Relaxed structures: Co3Zn

One point defect at a time was put into Co3Zn: Co vacancy (next to 9 Co and 3 Zn); Zn vacancy. The perfect cell has 36 atoms. Its lattice was held, and the atoms relaxed.

Co3Zn (P-6m2), spin-polarized, relaxed in r2SCAN+rVV10:
{"group": "P-6m2", "cell": {"a": 2.517, "c": 8.17}, "sites": [["Co", "1a", 0, 0, 0], ["Co", "2h", "1/3", "2/3", 0.2392], ["Zn", "1b", 0, 0, 0.5]]}

A neutral Co vacancy (next to 9 Co and 3 Zn) in Co3Zn (P-6m2), 36-atom cell, spin-polarized, relaxed in r2SCAN:
{"group": "P3m1", "cell": {"a": 7.584, "c": 8.195}, "sites": [["Co", "1a", 0, 0, 0.7578], ["Co", "1b", "1/3", "2/3", 0.2375], ["Co", "1b", "1/3", "2/3", 0.7582], ["Co", "1c", "2/3", "1/3", 0.2387], ["Co", "1c", "2/3", "1/3", 0.765], ["Co", "3d", 0.2177, 0.1089, 0.0025], ["Co", "3d", 0.2232, 0.4465, 0.9939], ["Co", "3d", 0.5525, 0.1051, 0.0028], ["Co", "6e", 0.3266, 0.0013, 0.2388], ["Co", "6e", 0.3339, 0.0014, 0.7631], ["Zn", "3d", 0.2211, 0.1105, 0.4976], ["Zn", "3d", 0.2217, 0.4434, 0.5001], ["Zn", "3d", 0.5556, 0.1113, 0.5003]]}

A neutral Co vacancy (next to 9 Co and 3 Zn) in Co3Zn (P-6m2), 36-atom cell, spin-polarized, relaxed in PBEsol:
{"group": "P3m1", "cell": {"a": 7.518, "c": 8.034}, "sites": [["Co", "1a", 0, 0, 0.7567], ["Co", "1b", "1/3", "2/3", 0.2386], ["Co", "1b", "1/3", "2/3", 0.7598], ["Co", "1c", "2/3", "1/3", 0.2408], ["Co", "1c", "2/3", "1/3", 0.7611], ["Co", "3d", 0.2183, 0.1091, 0.0032], ["Co", "3d", 0.2221, 0.4442, 0.0001], ["Co", "3d", 0.5554, 0.1107, 0.0009], ["Co", "6e", 0.3326, 0.001, 0.7626], ["Co", "6e", 0.3331, 0.0007, 0.2383], ["Zn", "3d", 0.2207, 0.1104, 0.4941], ["Zn", "3d", 0.2217, 0.4433, 0.4998], ["Zn", "3d", 0.5554, 0.1108, 0.5013]]}

A neutral Co vacancy (next to 9 Co and 3 Zn) in Co3Zn (P-6m2), 36-atom cell, spin-polarized, relaxed in r2SCAN+rVV10:
{"group": "P3m1", "cell": {"a": 7.552, "c": 8.17}, "sites": [["Co", "1a", 0, 0, 0.7574], ["Co", "1b", "1/3", "2/3", 0.2378], ["Co", "1b", "1/3", "2/3", 0.7584], ["Co", "1c", "2/3", "1/3", 0.2393], ["Co", "1c", "2/3", "1/3", 0.7641], ["Co", "3d", 0.2176, 0.1088, 0.0028], ["Co", "3d", 0.2229, 0.4459, 0.9946], ["Co", "3d", 0.5531, 0.1061, 0.0026], ["Co", "6e", 0.3271, 0.0012, 0.2391], ["Co", "6e", 0.3337, 0.0015, 0.7628], ["Zn", "3d", 0.2209, 0.1104, 0.497], ["Zn", "3d", 0.2217, 0.4435, 0.5003], ["Zn", "3d", 0.5556, 0.1111, 0.5003]]}

A neutral Zn vacancy in Co3Zn (P-6m2), 36-atom cell, spin-polarized, relaxed in r2SCAN:
{"group": "P-6m2", "cell": {"a": 7.584, "c": 8.195}, "sites": [["Co", "1a", 0, 0, 0], ["Co", "1c", "1/3", "2/3", 0], ["Co", "1e", "2/3", "1/3", 0], ["Co", "6l", 0.0011, 0.3343, 0], ["Co", "6n", 0.1092, 0.2185, 0.2401], ["Co", "6n", 0.1104, 0.5552, 0.2405], ["Co", "6n", 0.4427, 0.2213, 0.2405], ["Zn", "1d", "1/3", "2/3", 0.5], ["Zn", "1f", "2/3", "1/3", 0.5], ["Zn", "6m", 0.3252, 0.0005, 0.5]]}

A neutral Zn vacancy in Co3Zn (P-6m2), 36-atom cell, spin-polarized, relaxed in PBEsol:
{"group": "P-6m2", "cell": {"a": 7.518, "c": 8.034}, "sites": [["Co", "1a", 0, 0, 0], ["Co", "1c", "1/3", "2/3", 0], ["Co", "1e", "2/3", "1/3", 0], ["Co", "6l", 0.0004, 0.3337, 0], ["Co", "6n", 0.1098, 0.2195, 0.2391], ["Co", "6n", 0.1103, 0.5552, 0.2408], ["Co", "6n", 0.4435, 0.2218, 0.24], ["Zn", "1d", "1/3", "2/3", 0.5], ["Zn", "1f", "2/3", "1/3", 0.5], ["Zn", "6m", 0.3243, 0.0005, 0.5]]}

A neutral Zn vacancy in Co3Zn (P-6m2), 36-atom cell, spin-polarized, relaxed in r2SCAN+rVV10:
{"group": "P-6m2", "cell": {"a": 7.552, "c": 8.17}, "sites": [["Co", "1a", 0, 0, 0], ["Co", "1c", "1/3", "2/3", 0], ["Co", "1e", "2/3", "1/3", 0], ["Co", "6l", 0.0012, 0.3344, 0], ["Co", "6n", 0.1092, 0.2185, 0.2405], ["Co", "6n", 0.1104, 0.5552, 0.2408], ["Co", "6n", 0.4428, 0.2214, 0.2407], ["Zn", "1d", "1/3", "2/3", 0.5], ["Zn", "1f", "2/3", "1/3", 0.5], ["Zn", "6m", 0.325, 0.0005, 0.5]]}
